Relaxed structures: LiFeS2O8

Hydrostatic pressure was applied to LiFeS2O8. The atoms and the lattice relaxed at each pressure.

LiFeS2O8 (C2/m), at 2 GPa, spin-polarized, relaxed in PBEsol (Quantum ESPRESSO) (doubtful):
{"group": "C2/m", "cell": {"a": 7.799, "b": 5.181, "c": 6.373, "beta": 91.83}, "sites": [["Fe", "2a", 0, 0, 0], ["Li", "2c", 0, 0, 0.5], ["O", "4i", 0.244, 0, 0.947], ["O", "4i", 0.2484, 0, 0.5638], ["O", "8j", 0.0368, 0.2663, 0.2308], ["S", "4i", 0.1505, 0.5, 0.2436]]}

LiFeS2O8 (C2/m), at 4 GPa, spin-polarized, relaxed in PBEsol (Quantum ESPRESSO):
{"group": "C2/m", "cell": {"a": 7.719, "b": 5.168, "c": 6.2, "beta": 91.12}, "sites": [["Fe", "2a", 0, 0, 0], ["Li", "2c", 0, 0, 0.5], ["O", "4i", 0.2472, 0, 0.9492], ["O", "4i", 0.2479, 0.5, 0.4449], ["O", "8j", 0.0317, 0.266, 0.2363], ["S", "4i", 0.1466, 0.5, 0.2484]]}

LiFeS2O8 (C2/m), at 6 GPa, spin-polarized, relaxed in PBEsol (Quantum ESPRESSO):
{"group": "C2/m", "cell": {"a": 7.655, "b": 5.156, "c": 6.079, "beta": 90.81}, "sites": [["Fe", "2a", 0, 0, 0], ["Li", "2c", 0, 0, 0.5], ["O", "4i", 0.2462, 0.5, 0.4508], ["O", "4i", 0.2496, 0, 0.9513], ["O", "8j", 0.0283, 0.2659, 0.2398], ["S", "4i", 0.1442, 0.5, 0.2513]]}
